Relaxed structures: KSO4

In KSO4, a fraction x of the S atoms was replaced by Se. Every composition used one cell of 12 atoms with 2 of these sites, and the atoms and the lattice relaxed.

K2SeSO8 (P1), relaxed in r2SCAN (VASP):
12
Lattice="5.1691 0.0348 -0.0618 -0.1471 5.7423 -0.1121 -1.8197 -1.965 6.5459" pbc="T T T"
O 1.418 3.666 0.65
O 3.51 4.907 0.869
K 0.093 1.369 1.463
S 2.543 4.031 1.477
O 3.076 2.931 2.247
O 2.095 -0.63 2.707
O 0.982 4.357 3.443
O 0.087 1.083 4.14
Se 0.675 -0.226 4.908
K 3.044 2.519 4.97
O -0.373 -1.202 5.662
O 2.064 0.069 5.695

K2SeSO8 (P1), relaxed in PBEsol (VASP):
12
Lattice="5.1964 -0.0244 0.0206 -0.2158 5.9179 -0.0304 -1.7037 -1.9086 6.4711" pbc="T T T"
O 1.406 3.692 0.767
O 3.467 5.027 0.905
K -0.034 1.431 1.451
S 2.532 4.139 1.571
O 3.121 3.087 2.384
O 2.137 -0.655 2.674
O 1.011 4.538 3.564
O 0.124 1.113 4.093
Se 0.763 -0.159 4.905
K 3.25 2.618 5.067
O -0.27 -1.134 5.705
O 2.153 0.213 5.681

K2SeSO8 (P1), relaxed in HSE06 (VASP) (doubtful: it relaxed to a cell whose proportions differ from the given one's by over 8%):
12
Lattice="5.2685 -0.0995 0.0772 -0.3035 6.0969 -0.0145 -1.6293 -1.923 6.426" pbc="T T T"
O 1.407 3.783 0.873
O 3.443 5.096 0.951
K -0.16 1.519 1.4
S 2.525 4.243 1.643
O 3.122 3.224 2.459
O 2.23 -0.73 2.702
O 1.013 4.698 3.594
O 0.164 1.045 4.026
Se 0.828 -0.174 4.851
K 3.446 2.616 5.137
O 2.184 0.239 5.618
O -0.187 -1.113 5.678

K2SeSO8 (P1), relaxed in vdW-DF-cx (SIESTA):
12
Lattice="5.1802 0.1039 -0.0855 -0.0679 5.4459 -0.0889 -1.8793 -1.8616 6.6538" pbc="T T T"
O 1.421 3.562 0.623
O 3.673 4.62 0.937
S 2.59 3.794 1.495
K 0.203 1.273 1.568
O 3.006 2.582 2.242
O 2.122 -0.549 2.777
O 0.949 4.178 3.404
O 0.131 1.305 4.298
Se 0.661 -0.119 5.023
K 2.879 2.581 4.969
O 2.168 0.04 5.743
O -0.407 -1.137 5.797

KSeO4 (P-1), relaxed in r2SCAN (VASP):
{"group": "P-1", "cell": {"a": 5.247, "b": 5.953, "c": 7.127, "alpha": 106.71, "beta": 105.38, "gamma": 91.71}, "sites": [["K", "2i", 0.1008, 0.3089, 0.2244], ["O", "2i", 0.2341, 0.0871, 0.8702], ["O", "2i", 0.2347, 0.3812, 0.631], ["O", "2i", 0.303, 0.6593, 0.1045], ["O", "2i", 0.4393, 0.9554, 0.5671], ["Se", "2i", 0.3971, 0.2206, 0.7616]]}

KSeO4 (P-1), relaxed in vdW-DF-cx (SIESTA):
{"group": "P-1", "cell": {"a": 5.155, "b": 5.757, "c": 7.339, "alpha": 107.43, "beta": 107.5, "gamma": 90.6}, "sites": [["K", "2i", 0.156, 0.3069, 0.2386], ["O", "2i", 0.2106, 0.0792, 0.8594], ["O", "2i", 0.2381, 0.4183, 0.6394], ["O", "2i", 0.2876, 0.6598, 0.09], ["O", "2i", 0.4222, 0.9463, 0.5509], ["Se", "2i", 0.389, 0.2292, 0.7656]]}
